Relaxed structures from a DFT study of B on O's site in Ga2O3 (R-3c)

They can include metastable forms and reference structures, such as a clean host or a free molecule. Learned potentials proposed many of the starting structures, and made any amorphous part.

A periodic cell (BGa32O47, charge -3), relaxed in r2SCAN:
80
Lattice="-4.9855 -8.6352 0 -9.971 0 0 -4.9855 -2.8784 -8.9624" pbc="T T T"
Ga -14.977 -8.661 -8.661
Ga -9.981 -8.591 -8.691
Ga -7.442 -4.3 -8.663
Ga -12.481 -4.315 -8.641
O -9.042 -9.999 -7.993
O -14.24 -4.557 -7.953
O -11.613 -2.77 -7.964
O -13.965 -10.091 -7.855
O -11.728 -8.737 -7.889
O -14.211 -7.116 -7.859
O -9.21 -7.036 -7.851
O -6.523 -5.798 -7.886
O -9.187 -4.442 -7.864
O -16.684 -8.782 -7.781
O -11.486 -5.759 -7.829
O -6.675 -2.736 -7.844
Ga -12.481 -7.213 -7.016
Ga -7.475 -7.192 -7.006
Ga -9.973 -2.897 -7.01
Ga -4.892 -2.84 -6.972
Ga -12.483 -10.081 -6.439
Ga -9.95 -5.785 -6.432
Ga -14.962 -5.732 -6.448
Ga -17.435 -10.048 -6.28
O -15.58 -10.178 -5.609
O -10.863 -10.075 -5.591
O -13.225 -8.526 -5.605
O -8.261 -8.372 -5.587
O -15.929 -7.194 -5.6
O -10.944 -7.201 -5.606
O -13.244 -6.028 -5.621
O -8.239 -5.872 -5.6
O -5.881 -4.316 -5.629
O -10.595 -4.222 -5.6
B -13.463 -2.876 -5.589
O -8.444 -2.878 -5.603
Ga -12.448 -4.356 -4.941
Ga -9.975 -8.665 -4.756
Ga -14.935 -8.611 -4.778
Ga -7.496 -4.311 -4.769
Ga -12.46 -7.204 -4.2
Ga -7.498 -7.18 -4.191
Ga -9.977 -2.862 -4.196
Ga -4.882 -2.916 -4.213
O -6.5 -8.634 -3.38
O -14.194 -7.357 -3.355
O -11.698 -5.61 -3.426
O -8.978 -4.301 -3.352
O -6.671 -3.019 -3.362
O -11.508 -8.598 -3.32
O -9.225 -7.27 -3.344
O -6.745 -5.652 -3.32
O -9.188 -1.316 -3.343
O -4.057 -4.402 -3.208
O -11.609 -2.986 -3.238
O -4.274 -1.192 -3.242
Ga -2.511 -1.443 -2.568
Ga -4.999 -5.807 -2.515
Ga -9.99 -5.728 -2.54
Ga -7.445 -1.459 -2.539
Ga -12.493 -4.311 -2.007
Ga -7.462 -4.332 -1.957
Ga -14.946 -8.664 -1.947
Ga -9.973 -8.606 -1.905
O -5.761 -7.079 -1.172
O -8.222 -2.781 -1.152
O -13.221 -8.786 -1.124
O -8.221 -8.738 -1.091
O -10.749 -7.044 -1.119
O -13.403 -5.759 -1.122
O -8.464 -5.759 -1.12
O -10.746 -4.474 -1.123
O -5.761 -4.441 -1.074
O -3.25 -2.733 -1.123
O -10.959 -1.43 -1.121
O -5.972 -1.45 -1.119
Ga -7.461 -7.187 -0.288
Ga -9.973 -2.907 -0.334
Ga -4.972 -2.856 -0.302
Ga -12.495 -7.206 -0.242

A periodic cell (BGa32O47, charge -1), relaxed in r2SCAN:
80
Lattice="-4.9855 -8.6352 0 -9.971 0 0 -4.9855 -2.8784 -8.9624" pbc="T T T"
Ga -10.058 -8.534 -8.741
Ga -12.528 -4.431 -8.695
Ga -7.47 -4.3 -8.657
Ga -14.995 -8.695 -8.626
O -9.129 -9.932 -8.079
O -14.283 -4.62 -7.97
O -11.752 -8.765 -7.859
O -9.22 -7.026 -7.85
O -6.54 -5.769 -7.852
O -9.218 -4.424 -7.861
O -13.999 -10.14 -7.839
O -14.238 -7.15 -7.836
O -11.492 -5.806 -7.837
O -6.676 -2.741 -7.845
O -16.721 -8.808 -7.748
O -11.89 -3.002 -7.619
Ga -4.841 -2.802 -7.098
Ga -12.506 -7.227 -7.001
Ga -7.486 -7.164 -7.02
Ga -9.999 -2.912 -6.949
Ga -12.423 -10.111 -6.432
Ga -9.949 -5.782 -6.427
Ga -14.955 -5.731 -6.442
B -12.962 -2.992 -6.324
Ga -17.359 -9.835 -6.038
O -10.697 -10.193 -5.565
O -15.524 -10.149 -5.56
O -13.15 -8.552 -5.576
O -15.922 -7.187 -5.589
O -10.933 -7.201 -5.591
O -13.237 -6.007 -5.602
O -8.214 -5.858 -5.596
O -5.75 -4.21 -5.556
O -8.404 -2.87 -5.58
O -8.283 -8.31 -5.535
O -10.539 -4.227 -5.537
Ga -12.442 -4.301 -4.916
Ga -7.483 -4.313 -4.781
Ga -14.872 -8.575 -4.747
Ga -10.001 -8.629 -4.73
Ga -12.439 -7.174 -4.187
Ga -5.065 -2.902 -4.205
Ga -7.48 -7.15 -4.15
Ga -9.936 -2.858 -4.149
O -6.511 -8.634 -3.394
O -11.698 -5.598 -3.399
O -4.022 -4.281 -3.404
O -4.204 -1.343 -3.429
O -11.474 -8.613 -3.318
O -14.175 -7.325 -3.349
O -9.234 -7.308 -3.294
O -6.72 -5.602 -3.344
O -8.976 -4.316 -3.326
O -11.654 -2.977 -3.312
O -6.741 -2.99 -3.34
O -9.198 -1.286 -3.306
Ga -4.964 -5.74 -2.565
Ga -9.994 -5.73 -2.515
Ga -7.476 -1.426 -2.514
Ga -2.493 -1.431 -2.53
Ga -12.478 -4.282 -2.022
Ga -14.965 -8.63 -1.918
Ga -9.997 -8.599 -1.9
Ga -7.497 -4.34 -1.948
O -5.815 -7.048 -1.218
O -13.447 -5.699 -1.205
O -13.229 -8.772 -1.083
O -8.254 -8.765 -1.129
O -8.494 -5.777 -1.111
O -10.767 -4.486 -1.116
O -5.755 -4.408 -1.132
O -8.245 -2.786 -1.146
O -3.262 -2.736 -1.137
O -10.981 -1.432 -1.125
O -5.972 -1.429 -1.111
O -10.811 -7.099 -1.016
Ga -7.49 -7.204 -0.294
Ga -10.011 -2.932 -0.327
Ga -4.972 -2.841 -0.285
Ga -12.586 -7.146 -0.216

A periodic cell (BGa32O47, charge +1), relaxed in r2SCAN:
80
Lattice="-4.9855 -8.6352 0 -9.971 0 0 -4.9855 -2.8784 -8.9624" pbc="T T T"
Ga -12.414 -4.422 -8.802
Ga -10.045 -8.545 -8.731
Ga -7.469 -4.295 -8.667
Ga -14.985 -8.672 -8.627
O -9.088 -9.957 -7.999
O -14.231 -7.011 -7.865
O -9.171 -7.039 -7.863
O -11.466 -5.795 -7.851
O -9.195 -4.437 -7.861
O -14.016 -10.11 -7.825
O -16.727 -8.819 -7.803
O -11.75 -8.752 -7.848
O -6.411 -5.692 -7.829
O -6.738 -2.715 -7.848
O -11.785 -3.024 -7.626
O -13.873 -4.161 -7.451
Ga -12.486 -7.195 -7
Ga -7.436 -7.174 -7.02
Ga -5.046 -2.647 -7.037
Ga -9.949 -2.924 -6.917
B -12.873 -3.365 -6.57
Ga -12.492 -10.055 -6.428
Ga -9.919 -5.804 -6.43
Ga -14.942 -5.726 -6.361
Ga -17.569 -9.977 -6.261
O -15.733 -10.222 -5.576
O -10.713 -10.188 -5.574
O -13.236 -8.548 -5.585
O -8.278 -8.4 -5.566
O -15.932 -7.199 -5.604
O -10.947 -7.209 -5.608
O -13.255 -6.048 -5.572
O -8.167 -5.872 -5.618
O -5.691 -4.103 -5.585
O -8.413 -2.845 -5.564
O -10.478 -4.269 -5.507
Ga -12.368 -4.381 -4.89
Ga -14.97 -8.651 -4.771
Ga -7.483 -4.307 -4.777
Ga -9.991 -8.603 -4.742
Ga -12.491 -7.209 -4.181
Ga -7.482 -7.173 -4.167
Ga -9.956 -2.894 -4.145
Ga -5.08 -2.892 -4.092
O -6.514 -8.636 -3.362
O -11.72 -5.633 -3.383
O -6.726 -5.6 -3.372
O -4.023 -4.296 -3.407
O -4.209 -1.343 -3.423
O -11.481 -8.626 -3.349
O -14.214 -7.347 -3.339
O -9.226 -7.322 -3.32
O -8.982 -4.321 -3.293
O -11.691 -2.998 -3.341
O -6.781 -2.995 -3.324
O -9.237 -1.308 -3.331
Ga -4.992 -5.755 -2.573
Ga -7.507 -1.407 -2.569
Ga -10.004 -5.761 -2.527
Ga -2.49 -1.438 -2.541
Ga -12.501 -4.305 -2.029
Ga -14.968 -8.612 -1.934
Ga -9.981 -8.617 -1.924
Ga -7.509 -4.332 -1.932
O -5.801 -7.042 -1.169
O -13.481 -5.71 -1.19
O -5.955 -1.461 -1.156
O -13.214 -8.771 -1.086
O -8.237 -8.775 -1.135
O -8.505 -5.759 -1.093
O -10.803 -4.523 -1.117
O -5.76 -4.406 -1.139
O -8.298 -2.749 -1.085
O -3.22 -2.737 -1.128
O -10.905 -1.428 -1.056
O -10.788 -7.116 -1.05
Ga -10.054 -2.995 -0.376
Ga -7.507 -7.191 -0.307
Ga -12.563 -7.127 -0.307
Ga -4.942 -2.863 -0.293

A periodic cell (BGa32O47, charge +3), relaxed in r2SCAN:
80
Lattice="-4.9855 -8.6352 0 -9.971 0 0 -4.9855 -2.8784 -8.9624" pbc="T T T"
Ga -12.425 -4.332 -8.775
Ga -14.959 -8.615 -8.668
Ga -9.998 -8.62 -8.668
Ga -7.49 -4.351 -8.627
O -16.712 -8.743 -7.867
O -9.213 -7.065 -7.865
O -14.212 -7.033 -7.853
O -11.498 -5.748 -7.864
O -9.217 -4.462 -7.876
O -6.802 -2.737 -7.868
O -13.989 -10.051 -7.85
O -8.984 -10.085 -7.801
O -11.716 -8.765 -7.842
O -6.445 -5.73 -7.816
O -11.727 -2.798 -7.771
O -13.996 -4.319 -7.578
Ga -5.116 -2.833 -7.138
Ga -12.478 -7.2 -7.033
Ga -7.483 -7.178 -7.025
Ga -9.926 -2.881 -7.045
Ga -17.381 -9.97 -6.478
Ga -9.967 -5.774 -6.472
Ga -12.508 -10.042 -6.432
Ga -14.989 -5.8 -6.39
Ga -12.601 -4.13 -5.829
O -10.709 -4.198 -5.681
O -15.718 -10.207 -5.598
O -10.692 -10.229 -5.626
O -13.206 -8.491 -5.577
O -8.249 -8.519 -5.617
O -15.951 -7.23 -5.591
O -10.97 -7.166 -5.62
O -13.232 -5.894 -5.635
O -8.25 -5.932 -5.613
O -5.766 -4.157 -5.626
O -8.463 -2.877 -5.618
Ga -9.992 -8.581 -4.866
Ga -14.932 -8.641 -4.757
Ga -7.577 -4.367 -4.801
Ga -7.458 -7.218 -4.177
Ga -12.436 -7.087 -4.183
Ga -10.016 -2.919 -4.236
Ga -5.316 -2.908 -4.222
B -13.047 -3.05 -3.998
O -3.809 -1.783 -3.757
O -11.394 -8.696 -3.395
O -9.204 -7.445 -3.358
O -14.181 -7.288 -3.357
O -6.713 -5.603 -3.393
O -9.039 -4.341 -3.391
O -3.974 -4.115 -3.416
O -9.27 -1.323 -3.359
O -6.486 -8.622 -3.318
O -11.773 -2.964 -3.34
O -6.88 -3.003 -3.349
O -11.695 -5.666 -3.234
Ga -9.967 -5.792 -2.563
Ga -7.536 -1.399 -2.574
Ga -5.004 -5.755 -2.521
Ga -2.416 -1.344 -2.363
Ga -14.937 -8.596 -1.947
Ga -10.047 -8.55 -1.874
Ga -12.413 -4.412 -1.911
Ga -7.516 -4.316 -1.941
O -8.476 -5.772 -1.156
O -5.748 -4.432 -1.171
O -5.926 -1.465 -1.199
O -13.194 -8.755 -1.131
O -8.294 -8.781 -1.14
O -10.756 -7.058 -1.051
O -5.753 -7.067 -1.096
O -13.499 -5.754 -1.12
O -10.709 -4.453 -1.111
O -3.187 -2.774 -1.115
O -8.263 -2.723 -1.104
O -10.897 -1.393 -1.026
Ga -12.497 -7.17 -0.301
Ga -7.504 -7.186 -0.312
Ga -9.982 -2.925 -0.311
Ga -4.952 -2.894 -0.33

A periodic cell (BGa32O47, charge -2, atomic moments summing to 0.7 μB), relaxed in r2SCAN:
80
Lattice="-4.9855 -8.6352 0 -9.971 0 0 -4.9855 -2.8784 -8.9624" pbc="T T T"
Ga -14.964 -8.646 -8.67
Ga -9.983 -8.596 -8.694
Ga -12.469 -4.311 -8.657
Ga -7.446 -4.302 -8.664
O -9.034 -10.016 -7.99
O -11.617 -2.761 -7.958
O -13.966 -10.083 -7.862
O -11.725 -8.736 -7.88
O -14.204 -7.085 -7.856
O -9.207 -7.043 -7.855
O -6.504 -5.779 -7.871
O -14.215 -4.482 -7.885
O -9.186 -4.443 -7.862
O -16.681 -8.772 -7.805
O -11.479 -5.749 -7.836
O -6.692 -2.728 -7.849
Ga -12.471 -7.195 -7.017
Ga -7.472 -7.187 -7.011
Ga -9.963 -2.897 -7.013
Ga -4.941 -2.787 -6.968
Ga -12.495 -10.065 -6.442
Ga -17.399 -10.047 -6.371
Ga -9.951 -5.78 -6.437
Ga -14.954 -5.729 -6.434
O -15.586 -10.174 -5.616
O -10.85 -10.108 -5.596
O -13.222 -8.505 -5.61
O -8.243 -8.411 -5.601
O -15.924 -7.19 -5.602
O -10.94 -7.2 -5.609
O -13.227 -5.98 -5.611
O -8.238 -5.886 -5.603
O -5.869 -4.284 -5.619
O -10.606 -4.219 -5.596
B -13.413 -2.876 -5.603
O -8.442 -2.877 -5.604
Ga -9.967 -8.662 -4.78
Ga -14.933 -8.611 -4.775
Ga -12.417 -4.345 -4.839
Ga -7.513 -4.325 -4.768
Ga -12.455 -7.202 -4.2
Ga -7.486 -7.194 -4.195
Ga -4.941 -2.968 -4.241
Ga -9.967 -2.857 -4.198
O -6.493 -8.64 -3.378
O -14.189 -7.345 -3.357
O -9.217 -7.3 -3.354
O -11.697 -5.615 -3.402
O -6.691 -3.022 -3.362
O -11.489 -8.612 -3.343
O -6.741 -5.649 -3.334
O -8.983 -4.305 -3.349
O -9.186 -1.311 -3.35
O -4.246 -1.268 -3.327
O -4.048 -4.376 -3.224
O -11.617 -2.99 -3.249
Ga -2.501 -1.442 -2.553
Ga -4.998 -5.794 -2.518
Ga -9.978 -5.742 -2.538
Ga -7.447 -1.452 -2.544
Ga -12.482 -4.31 -1.97
Ga -7.468 -4.321 -1.952
Ga -14.943 -8.655 -1.948
Ga -9.968 -8.624 -1.945
O -5.761 -7.076 -1.169
O -13.21 -8.781 -1.136
O -8.226 -8.751 -1.12
O -10.736 -7.052 -1.134
O -13.412 -5.758 -1.124
O -8.461 -5.756 -1.125
O -10.736 -4.464 -1.113
O -5.758 -4.44 -1.085
O -8.226 -2.764 -1.129
O -3.24 -2.733 -1.114
O -5.957 -1.45 -1.14
O -10.945 -1.425 -1.108
Ga -12.481 -7.204 -0.277
Ga -7.469 -7.191 -0.3
Ga -9.968 -2.888 -0.307
Ga -4.971 -2.86 -0.306

A periodic cell (BGa32O47, atomic moments summing to 0.8 μB), relaxed in r2SCAN:
80
Lattice="-4.9855 -8.6352 0 -9.971 0 0 -4.9855 -2.8784 -8.9624" pbc="T T T"
Ga -10.045 -8.567 -8.72
Ga -12.509 -4.441 -8.714
Ga -7.487 -4.302 -8.673
Ga -14.994 -8.674 -8.635
O -9.111 -9.992 -8.022
O -11.747 -8.769 -7.851
O -9.216 -7.041 -7.855
O -14.254 -4.526 -7.904
O -9.225 -4.429 -7.858
O -6.711 -2.742 -7.851
O -14.009 -10.122 -7.839
O -16.731 -8.8 -7.77
O -14.233 -7.108 -7.842
O -11.491 -5.808 -7.835
O -6.519 -5.747 -7.849
O -11.871 -3.027 -7.602
Ga -4.927 -2.823 -7.096
Ga -12.495 -7.226 -6.995
Ga -7.484 -7.144 -7.026
Ga -9.96 -2.907 -6.929
Ga -12.427 -10.094 -6.434
Ga -9.946 -5.784 -6.421
Ga -14.949 -5.748 -6.431
B -12.801 -3.024 -6.379
Ga -17.403 -9.799 -6.118
O -15.573 -10.155 -5.567
O -10.651 -10.219 -5.597
O -13.163 -8.553 -5.574
O -15.926 -7.19 -5.596
O -10.942 -7.204 -5.59
O -13.249 -6.017 -5.587
O -8.195 -5.84 -5.61
O -5.689 -4.15 -5.596
O -8.397 -2.859 -5.58
O -8.296 -8.305 -5.546
O -10.543 -4.235 -5.527
Ga -12.451 -4.35 -4.895
Ga -7.463 -4.3 -4.786
Ga -14.892 -8.592 -4.744
Ga -9.997 -8.622 -4.738
Ga -12.449 -7.192 -4.176
Ga -7.486 -7.146 -4.152
Ga -9.95 -2.871 -4.149
Ga -5.064 -2.886 -4.141
O -6.513 -8.624 -3.387
O -11.713 -5.613 -3.379
O -6.713 -5.591 -3.367
O -4.016 -4.289 -3.41
O -4.203 -1.335 -3.423
O -11.47 -8.631 -3.335
O -14.182 -7.328 -3.338
O -9.235 -7.308 -3.297
O -8.976 -4.314 -3.323
O -11.688 -2.984 -3.347
O -6.753 -2.987 -3.343
O -9.213 -1.296 -3.311
Ga -4.975 -5.744 -2.557
Ga -9.997 -5.731 -2.518
Ga -7.491 -1.42 -2.521
Ga -2.487 -1.43 -2.538
Ga -12.477 -4.289 -2.005
Ga -14.967 -8.624 -1.921
Ga -9.998 -8.606 -1.903
Ga -7.504 -4.338 -1.944
O -5.809 -7.045 -1.193
O -13.464 -5.705 -1.176
O -13.223 -8.775 -1.084
O -8.254 -8.769 -1.131
O -8.496 -5.771 -1.107
O -10.769 -4.475 -1.11
O -5.76 -4.418 -1.137
O -8.264 -2.777 -1.132
O -3.261 -2.739 -1.135
O -10.972 -1.43 -1.121
O -5.975 -1.441 -1.115
O -10.81 -7.101 -1.026
Ga -7.503 -7.201 -0.297
Ga -10.018 -2.911 -0.308
Ga -4.976 -2.862 -0.287
Ga -12.58 -7.151 -0.245

A periodic cell (BGa32O47, charge +2, atomic moments summing to 0.8 μB), relaxed in r2SCAN:
80
Lattice="-4.9855 -8.6352 0 -9.971 0 0 -4.9855 -2.8784 -8.9624" pbc="T T T"
Ga -12.404 -4.441 -8.853
Ga -10.028 -8.579 -8.706
Ga -7.486 -4.314 -8.687
Ga -14.976 -8.663 -8.633
O -9.047 -10.008 -7.914
O -9.177 -7.052 -7.861
O -14.222 -6.995 -7.855
O -11.471 -5.795 -7.868
O -9.206 -4.447 -7.859
O -6.78 -2.73 -7.862
O -14.012 -10.096 -7.826
O -16.722 -8.818 -7.808
O -11.739 -8.763 -7.84
O -6.409 -5.689 -7.83
O -11.765 -3.041 -7.642
O -13.83 -4.125 -7.447
Ga -5.124 -2.702 -7.06
Ga -12.474 -7.19 -7.008
Ga -7.444 -7.163 -7.025
Ga -9.915 -2.915 -6.931
B -12.81 -3.377 -6.677
Ga -12.497 -10.041 -6.427
Ga -14.947 -5.752 -6.352
Ga -9.936 -5.794 -6.434
Ga -17.485 -9.943 -6.281
O -15.704 -10.213 -5.587
O -10.692 -10.209 -5.591
O -13.232 -8.514 -5.593
O -8.271 -8.424 -5.569
O -15.938 -7.204 -5.603
O -10.949 -7.202 -5.61
O -13.229 -5.964 -5.572
O -8.185 -5.874 -5.622
O -5.682 -4.109 -5.606
O -8.417 -2.852 -5.572
O -10.56 -4.247 -5.526
Ga -14.96 -8.639 -4.759
Ga -9.99 -8.606 -4.752
Ga -12.382 -4.354 -4.806
Ga -7.481 -4.316 -4.783
Ga -12.478 -7.198 -4.183
Ga -7.485 -7.178 -4.165
Ga -9.947 -2.89 -4.148
Ga -5.091 -2.884 -4.086
O -11.479 -8.631 -3.364
O -6.509 -8.635 -3.361
O -11.722 -5.634 -3.358
O -6.722 -5.605 -3.379
O -4.011 -4.29 -3.426
O -11.702 -3.002 -3.367
O -4.206 -1.346 -3.432
O -14.205 -7.333 -3.343
O -9.227 -7.328 -3.328
O -8.99 -4.329 -3.314
O -6.787 -3.003 -3.339
O -9.235 -1.302 -3.342
Ga -4.996 -5.755 -2.562
Ga -7.505 -1.407 -2.591
Ga -9.995 -5.769 -2.527
Ga -2.493 -1.435 -2.545
Ga -12.496 -4.314 -2.003
Ga -14.968 -8.619 -1.939
Ga -9.979 -8.625 -1.935
Ga -7.507 -4.336 -1.942
O -13.488 -5.719 -1.167
O -5.95 -1.478 -1.178
O -13.21 -8.773 -1.091
O -8.24 -8.781 -1.141
O -5.779 -7.056 -1.139
O -8.501 -5.757 -1.096
O -10.798 -4.527 -1.114
O -5.757 -4.426 -1.147
O -8.306 -2.755 -1.105
O -3.223 -2.748 -1.134
O -10.908 -1.437 -1.065
O -10.781 -7.124 -1.05
Ga -10.055 -2.996 -0.38
Ga -7.51 -7.193 -0.316
Ga -12.551 -7.131 -0.327
Ga -4.946 -2.888 -0.3

A periodic cell (BGa32O47, charge +5), relaxed in r2SCAN:
80
Lattice="-4.9855 -8.6352 0 -9.971 0 0 -4.9855 -2.8784 -8.9624" pbc="T T T"
Ga -9.981 -8.569 -8.757
Ga -12.373 -4.273 -8.805
Ga -14.965 -8.695 -8.677
Ga -7.526 -4.346 -8.635
O -8.931 -9.942 -7.878
O -16.693 -8.727 -7.85
O -14.12 -7.073 -7.925
O -11.719 -2.742 -7.851
O -13.994 -10.073 -7.799
O -11.652 -8.867 -7.813
O -9.29 -7.041 -7.831
O -6.461 -5.761 -7.781
O -11.557 -5.722 -7.827
O -9.259 -4.452 -7.808
O -6.85 -2.787 -7.794
O -14.203 -4.157 -7.646
Ga -5.156 -2.482 -7.291
Ga -12.363 -7.291 -7.116
Ga -7.6 -7.223 -7.011
Ga -10 -2.888 -7.002
Ga -15.043 -6.204 -6.589
Ga -17.389 -10.023 -6.489
Ga -12.568 -10.079 -6.37
Ga -10.025 -5.729 -6.404
B -13.596 -4.201 -6.416
O -13.476 -5.429 -5.799
O -13.363 -3.062 -5.685
O -10.708 -10.393 -5.587
O -15.739 -10.225 -5.573
O -8.277 -8.547 -5.616
O -13.261 -8.412 -5.622
O -16.015 -7.294 -5.559
O -11.053 -7.176 -5.597
O -8.266 -5.9 -5.598
O -8.489 -2.904 -5.551
O -10.77 -4.206 -5.523
Ga -9.984 -8.637 -4.802
Ga -14.982 -8.667 -4.719
Ga -7.738 -4.377 -4.619
Ga -12.336 -4.316 -4.453
Ga -10.011 -2.834 -4.16
Ga -12.438 -7.321 -4.1
Ga -7.514 -7.234 -4.148
Ga -5.042 -2.777 -3.945
O -11.455 -8.741 -3.405
O -14.2 -7.29 -3.409
O -9.256 -7.337 -3.379
O -6.742 -5.611 -3.424
O -4.067 -4.274 -3.397
O -6.792 -3.065 -3.393
O -4.176 -1.281 -3.37
O -6.497 -8.633 -3.32
O -11.775 -5.708 -3.314
O -9.077 -4.296 -3.265
O -9.234 -1.29 -3.348
O -11.694 -3.002 -3.227
Ga -5.013 -5.756 -2.574
Ga -7.518 -1.462 -2.557
Ga -10.003 -5.802 -2.515
Ga -2.48 -1.404 -2.469
Ga -14.968 -8.617 -1.931
Ga -9.956 -8.646 -1.945
Ga -7.503 -4.337 -1.875
Ga -12.497 -4.304 -1.791
O -5.96 -1.478 -1.184
O -13.217 -8.754 -1.131
O -8.246 -8.788 -1.099
O -10.733 -7.095 -1.132
O -5.758 -7.07 -1.109
O -13.485 -5.751 -1.148
O -8.474 -5.777 -1.109
O -10.756 -4.51 -1.094
O -5.76 -4.426 -1.133
O -8.257 -2.717 -1.093
O -3.257 -2.739 -1.059
O -10.932 -1.419 -1.029
Ga -10.015 -2.939 -0.443
Ga -12.461 -7.173 -0.342
Ga -7.512 -7.217 -0.306
Ga -5.001 -2.865 -0.261

A periodic cell (BGa32O47, charge +4, atomic moments summing to 0.6 μB), relaxed in r2SCAN:
80
Lattice="-4.9855 -8.6352 0 -9.971 0 0 -4.9855 -2.8784 -8.9624" pbc="T T T"
Ga -12.369 -4.279 -8.82
Ga -10.01 -8.584 -8.733
Ga -7.546 -4.335 -8.658
Ga -14.97 -8.637 -8.637
O -8.96 -9.972 -7.871
O -16.713 -8.744 -7.863
O -6.543 -5.775 -7.851
O -11.551 -5.732 -7.85
O -14.007 -10.051 -7.795
O -11.699 -8.815 -7.808
O -9.296 -7.052 -7.838
O -14.243 -6.978 -7.806
O -9.269 -4.451 -7.823
O -6.847 -2.77 -7.813
O -11.724 -2.75 -7.845
O -14.142 -4.178 -7.67
Ga -5.156 -2.541 -7.256
Ga -12.465 -7.232 -7.087
Ga -7.599 -7.24 -7.026
Ga -9.991 -2.885 -7.004
Ga -17.397 -10.029 -6.489
Ga -12.558 -10.054 -6.383
Ga -15.24 -5.918 -6.42
Ga -10.024 -5.746 -6.416
B -13.537 -4.233 -6.427
O -13.313 -5.446 -5.819
O -13.377 -3.075 -5.691
O -10.713 -10.359 -5.596
O -15.741 -10.236 -5.575
O -8.293 -8.566 -5.621
O -13.261 -8.417 -5.601
O -16.041 -7.317 -5.576
O -11.061 -7.175 -5.591
O -8.275 -5.928 -5.604
O -8.469 -2.894 -5.565
O -10.748 -4.202 -5.535
Ga -9.993 -8.639 -4.798
Ga -14.986 -8.664 -4.735
Ga -7.612 -4.384 -4.703
Ga -12.301 -4.335 -4.454
Ga -7.514 -7.245 -4.154
Ga -9.955 -2.864 -4.155
Ga -12.432 -7.319 -4.087
Ga -5.027 -2.813 -4
O -11.453 -8.74 -3.396
O -14.2 -7.288 -3.409
O -9.249 -7.344 -3.371
O -6.739 -5.642 -3.389
O -4.037 -4.292 -3.394
O -6.769 -3.064 -3.386
O -9.221 -1.294 -3.355
O -4.174 -1.307 -3.389
O -6.496 -8.648 -3.321
O -11.753 -5.715 -3.296
O -9.028 -4.331 -3.307
O -11.664 -3.01 -3.242
Ga -5.008 -5.76 -2.553
Ga -7.507 -1.47 -2.559
Ga -9.978 -5.798 -2.497
Ga -2.479 -1.424 -2.484
Ga -9.958 -8.646 -1.95
Ga -14.972 -8.627 -1.933
Ga -7.51 -4.336 -1.911
Ga -12.492 -4.314 -1.805
O -5.955 -1.479 -1.191
O -8.246 -8.784 -1.109
O -13.215 -8.749 -1.141
O -10.722 -7.098 -1.118
O -5.765 -7.076 -1.097
O -13.487 -5.754 -1.135
O -8.479 -5.749 -1.076
O -10.75 -4.503 -1.097
O -5.767 -4.437 -1.141
O -8.265 -2.727 -1.091
O -3.272 -2.741 -1.095
O -10.923 -1.425 -1.024
Ga -10.016 -2.947 -0.373
Ga -12.454 -7.17 -0.341
Ga -7.525 -7.207 -0.301
Ga -5.008 -2.881 -0.278

A periodic cell (BGa32O47, charge +5), relaxed in r2SCAN:
80
Lattice="-4.9855 -8.6352 0 -9.971 0 0 -4.9855 -2.8784 -8.9624" pbc="T T T"
Ga -14.941 -8.604 -8.693
Ga -12.521 -4.307 -8.656
Ga -7.509 -4.313 -8.739
Ga -9.924 -8.67 -8.641
O -11.701 -8.715 -7.966
O -6.817 -2.72 -7.975
O -14.004 -10.083 -7.922
O -16.694 -8.681 -7.903
O -14.174 -7.019 -7.903
O -11.506 -5.69 -7.85
O -6.492 -5.676 -7.865
O -14.219 -4.425 -7.855
O -9.206 -4.436 -7.859
O -8.957 -10.121 -7.76
O -9.229 -7.066 -7.836
O -11.726 -2.749 -7.841
Ga -5.124 -2.872 -7.299
Ga -12.444 -7.182 -7.063
Ga -7.456 -7.1 -7.041
Ga -9.984 -2.879 -7.036
Ga -12.599 -10.023 -6.554
Ga -17.328 -9.883 -6.56
Ga -14.894 -5.729 -6.471
Ga -9.964 -5.728 -6.328
O -10.857 -10.119 -5.774
O -13.228 -8.462 -5.669
O -8.458 -2.879 -5.656
O -15.717 -10.181 -5.646
O -8.215 -8.484 -5.637
O -10.955 -7.184 -5.634
O -15.914 -7.112 -5.629
O -8.202 -5.853 -5.609
O -13.205 -5.823 -5.616
O -10.758 -4.168 -5.588
O -5.543 -3.803 -5.606
Ga -9.951 -8.622 -4.862
Ga -14.944 -8.6 -4.825
Ga -7.455 -4.294 -4.804
B -5.552 -2.501 -4.801
Ga -12.394 -4.444 -4.623
Ga -12.421 -7.253 -4.229
Ga -7.445 -7.167 -4.219
Ga -9.94 -2.867 -4.231
O -4.351 -1.91 -4.105
O -6.542 -2.817 -3.699
O -11.39 -8.665 -3.401
O -6.461 -8.614 -3.419
O -14.136 -7.379 -3.385
O -9.183 -7.399 -3.404
O -6.686 -5.558 -3.398
O -8.914 -4.283 -3.376
O -11.704 -3.021 -3.425
O -9.194 -1.31 -3.403
O -11.658 -5.697 -3.34
O -3.92 -4.449 -3.314
Ga -4.963 -5.873 -2.583
Ga -9.913 -5.761 -2.597
Ga -4.859 -2.971 -2.605
Ga -7.477 -1.413 -2.603
Ga -2.288 -1.44 -2.567
Ga -14.884 -8.646 -1.99
Ga -9.987 -8.516 -1.938
Ga -12.41 -4.436 -1.884
Ga -7.532 -4.389 -1.907
O -5.728 -1.573 -1.413
O -8.221 -8.839 -1.289
O -5.71 -4.253 -1.316
O -3.335 -2.798 -1.28
O -5.7 -7.069 -1.15
O -8.473 -5.811 -1.179
O -10.678 -4.442 -1.162
O -8.156 -2.727 -1.193
O -13.139 -8.809 -1.13
O -10.73 -7.039 -1.125
O -13.473 -5.801 -1.069
O -10.917 -1.439 -1.148
Ga -7.467 -7.217 -0.398
Ga -12.436 -7.214 -0.333
Ga -9.941 -2.886 -0.347
Ga -5.013 -2.871 -0.057
